Relaxed structures: Ta2O5

In Ta2O5, every Ta atom was replaced by V or Nb. Each began in the structure of Ta2O5, and the atoms and the lattice relaxed within its symmetry.

Ta2O5 (Pmmn), relaxed in r2SCAN+rVV10 (our DFT code):
{"group": "Pmmn", "origin": 2, "cell": {"a": 3.831, "b": 12.998, "c": 3.863}, "sites": [["O", "2a", 0.25, 0.25, 0.0046], ["O", "4e", 0.25, 0.1003, 0.5074], ["O", "4e", 0.25, 0.5649, 0.9981], ["Ta", "4e", 0.25, 0.1041, 0.0213]]}

Ta2O5 (Pmmn), relaxed in rev-vdW-DF2 (CP2K):
{"group": "Pmmn", "origin": 2, "cell": {"a": 3.837, "b": 12.99, "c": 3.86}, "sites": [["O", "2a", 0.25, 0.25, 0.0038], ["O", "4e", 0.25, 0.0996, 0.508], ["O", "4e", 0.25, 0.5652, 0.9985], ["Ta", "4e", 0.25, 0.104, 0.0236]]}

V2O5 (Pmmn), relaxed in rev-vdW-DF2 (CP2K):
{"group": "Pmmn", "origin": 2, "cell": {"a": 3.551, "b": 11.627, "c": 4.331}, "sites": [["O", "2a", 0.25, 0.25, 0.0102], ["O", "4e", 0.25, 0.103, 0.4839], ["O", "4e", 0.25, 0.5684, 0.9933], ["V", "4e", 0.25, 0.1018, 0.1164]]}

Nb2O5 (Pmmn), relaxed in rev-vdW-DF2 (CP2K):
{"group": "Pmmn", "origin": 2, "cell": {"a": 3.834, "b": 12.988, "c": 3.99}, "sites": [["Nb", "4e", 0.25, 0.1037, 0.069], ["O", "2a", 0.25, 0.25, 0.0127], ["O", "4e", 0.25, 0.1001, 0.5171], ["O", "4e", 0.25, 0.5652, 0.9971]]}

V2O5 (Pmmn), held on the lattice of Ta2O5, relaxed in r2SCAN (our DFT code):
{"group": "Pmmn", "origin": 2, "cell": {"a": 3.836, "b": 13.003, "c": 3.876}, "sites": [["O", "2a", 0.25, 0.25, 0.0062], ["O", "4e", 0.25, 0.1037, 0.4801], ["O", "4e", 0.25, 0.5683, 0.0019], ["V", "4e", 0.25, 0.1072, 0.0702]]}

V2O5 (Pmmn), held on the lattice of Ta2O5, relaxed in PBEsol (our DFT code):
{"group": "Pmmn", "origin": 2, "cell": {"a": 3.838, "b": 12.993, "c": 3.869}, "sites": [["O", "2a", 0.25, 0.25, 0.0063], ["O", "4e", 0.25, 0.1041, 0.4819], ["O", "4e", 0.25, 0.5675, 0.0016], ["V", "4e", 0.25, 0.1069, 0.0688]]}

V2O5 (Pmmn), held on the lattice of Ta2O5, relaxed in rev-vdW-DF2 (CP2K):
{"group": "Pmmn", "origin": 2, "cell": {"a": 3.836, "b": 12.989, "c": 3.86}, "sites": [["O", "2a", 0.25, 0.25, 0.0052], ["O", "4e", 0.25, 0.1038, 0.4886], ["O", "4e", 0.25, 0.5668, 0.0013], ["V", "4e", 0.25, 0.1066, 0.0711]]}
